Relaxed structures: Ti2AgAl3

In Ti2AgAl3, every Ag atom was replaced by Ru or Rh. Each began in the structure of Ti2AgAl3, and the atoms and the lattice relaxed within its symmetry.

Ti2AgAl3 (P3m1), relaxed in AM05 (Quantum ESPRESSO):
{"group": "P3m1", "cell": {"a": 2.905, "c": 13.458}, "sites": [["Ag", "1b", "1/3", "2/3", 0.668], ["Al", "1a", 0, 0, 0.5023], ["Al", "1a", 0, 0, 0.9988], ["Al", "1c", "2/3", "1/3", 0.8309], ["Ti", "1b", "1/3", "2/3", 0.1676], ["Ti", "1c", "2/3", "1/3", 0.3325]]}

Ti2AgAl3 (P3m1), relaxed in MS0 (VASP):
{"group": "P3m1", "cell": {"a": 2.945, "c": 13.406}, "sites": [["Ag", "1b", "1/3", "2/3", 0.6685], ["Al", "1a", 0, 0, 0.5054], ["Al", "1a", 0, 0, 0.9965], ["Al", "1c", "2/3", "1/3", 0.8294], ["Ti", "1b", "1/3", "2/3", 0.1674], ["Ti", "1c", "2/3", "1/3", 0.3328]]}

Ti2AgAl3 (P3m1), relaxed in rSCAN (VASP):
{"group": "P3m1", "cell": {"a": 2.923, "c": 13.499}, "sites": [["Ag", "1b", "1/3", "2/3", 0.6688], ["Al", "1a", 0, 0, 0.5025], ["Al", "1a", 0, 0, 0.9979], ["Al", "1c", "2/3", "1/3", 0.8319], ["Ti", "1b", "1/3", "2/3", 0.1671], ["Ti", "1c", "2/3", "1/3", 0.3318]]}

Ti2AgAl3 (P3m1), relaxed in vdW-DF-C09 (SIESTA):
{"group": "P3m1", "cell": {"a": 2.919, "c": 13.538}, "sites": [["Ag", "1b", "1/3", "2/3", 0.6678], ["Al", "1a", 0, 0, 0.5017], ["Al", "1a", 0, 0, 0.9995], ["Al", "1c", "2/3", "1/3", 0.8311], ["Ti", "1b", "1/3", "2/3", 0.1686], ["Ti", "1c", "2/3", "1/3", 0.3313]]}

Ti2RuAl3 (P3m1), relaxed in PBEsol (our DFT code):
{"group": "P3m1", "cell": {"a": 2.881, "c": 13.068}, "sites": [["Al", "1a", 0, 0, 0.5189], ["Al", "1a", 0, 0, 0.9934], ["Al", "1c", "2/3", "1/3", 0.8137], ["Ru", "1b", "1/3", "2/3", 0.6668], ["Ti", "1b", "1/3", "2/3", 0.1695], ["Ti", "1c", "2/3", "1/3", 0.3377]]}

Ti2RuAl3 (P3m1), relaxed in AM05 (Quantum ESPRESSO):
{"group": "P3m1", "cell": {"a": 2.875, "c": 13.081}, "sites": [["Al", "1a", 0, 0, 0.5187], ["Al", "1a", 0, 0, 0.9929], ["Al", "1c", "2/3", "1/3", 0.8144], ["Ru", "1b", "1/3", "2/3", 0.6671], ["Ti", "1b", "1/3", "2/3", 0.1688], ["Ti", "1c", "2/3", "1/3", 0.3381]]}

Ti2RuAl3 (P3m1), relaxed in rSCAN (VASP):
{"group": "P3m1", "cell": {"a": 2.895, "c": 13.096}, "sites": [["Al", "1a", 0, 0, 0.52], ["Al", "1a", 0, 0, 0.9921], ["Al", "1c", "2/3", "1/3", 0.8135], ["Ru", "1b", "1/3", "2/3", 0.6671], ["Ti", "1b", "1/3", "2/3", 0.1692], ["Ti", "1c", "2/3", "1/3", 0.3381]]}

Ti2RuAl3 (P3m1), relaxed in HSE06 (our DFT code):
{"group": "P3m1", "cell": {"a": 2.893, "c": 13.164}, "sites": [["Al", "1a", 0, 0, 0.5211], ["Al", "1a", 0, 0, 0.993], ["Al", "1c", "2/3", "1/3", 0.8109], ["Ru", "1b", "1/3", "2/3", 0.6665], ["Ti", "1b", "1/3", "2/3", 0.1709], ["Ti", "1c", "2/3", "1/3", 0.3376]]}

Ti2RuAl3 (P3m1), relaxed in vdW-DF-C09 (SIESTA):
{"group": "P3m1", "cell": {"a": 2.89, "c": 13.152}, "sites": [["Al", "1a", 0, 0, 0.5179], ["Al", "1a", 0, 0, 0.9936], ["Al", "1c", "2/3", "1/3", 0.8147], ["Ru", "1b", "1/3", "2/3", 0.6668], ["Ti", "1b", "1/3", "2/3", 0.17], ["Ti", "1c", "2/3", "1/3", 0.337]]}

Ti2RhAl3 (P3m1), relaxed in PBEsol (our DFT code):
{"group": "P3m1", "cell": {"a": 2.884, "c": 13.029}, "sites": [["Al", "1a", 0, 0, 0.5186], ["Al", "1a", 0, 0, 0.9921], ["Al", "1c", "2/3", "1/3", 0.8143], ["Rh", "1b", "1/3", "2/3", 0.668], ["Ti", "1b", "1/3", "2/3", 0.1691], ["Ti", "1c", "2/3", "1/3", 0.3378]]}

Ti2RhAl3 (P3m1), relaxed in AM05 (Quantum ESPRESSO):
{"group": "P3m1", "cell": {"a": 2.88, "c": 13.041}, "sites": [["Al", "1a", 0, 0, 0.5185], ["Al", "1a", 0, 0, 0.9921], ["Al", "1c", "2/3", "1/3", 0.8147], ["Rh", "1b", "1/3", "2/3", 0.6681], ["Ti", "1b", "1/3", "2/3", 0.1685], ["Ti", "1c", "2/3", "1/3", 0.338]]}

Ti2RhAl3 (P3m1), relaxed in MS0 (VASP):
{"group": "P3m1", "cell": {"a": 2.911, "c": 13.052}, "sites": [["Al", "1a", 0, 0, 0.5205], ["Al", "1a", 0, 0, 0.9906], ["Al", "1c", "2/3", "1/3", 0.8137], ["Rh", "1b", "1/3", "2/3", 0.6685], ["Ti", "1b", "1/3", "2/3", 0.1685], ["Ti", "1c", "2/3", "1/3", 0.3383]]}

Ti2RhAl3 (P3m1), relaxed in rSCAN (VASP):
{"group": "P3m1", "cell": {"a": 2.898, "c": 13.055}, "sites": [["Al", "1a", 0, 0, 0.5196], ["Al", "1a", 0, 0, 0.9909], ["Al", "1c", "2/3", "1/3", 0.8147], ["Rh", "1b", "1/3", "2/3", 0.669], ["Ti", "1b", "1/3", "2/3", 0.1683], ["Ti", "1c", "2/3", "1/3", 0.3376]]}

Ti2RhAl3 (P3m1), relaxed in HSE06 (our DFT code):
{"group": "P3m1", "cell": {"a": 2.908, "c": 13.029}, "sites": [["Al", "1a", 0, 0, 0.5208], ["Al", "1a", 0, 0, 0.9916], ["Al", "1c", "2/3", "1/3", 0.8121], ["Rh", "1b", "1/3", "2/3", 0.6683], ["Ti", "1b", "1/3", "2/3", 0.1696], ["Ti", "1c", "2/3", "1/3", 0.3377]]}

Ti2RhAl3 (P3m1), relaxed in vdW-DF-C09 (SIESTA):
{"group": "P3m1", "cell": {"a": 2.894, "c": 13.115}, "sites": [["Al", "1a", 0, 0, 0.5176], ["Al", "1a", 0, 0, 0.9925], ["Al", "1c", "2/3", "1/3", 0.8153], ["Rh", "1b", "1/3", "2/3", 0.668], ["Ti", "1b", "1/3", "2/3", 0.1696], ["Ti", "1c", "2/3", "1/3", 0.337]]}
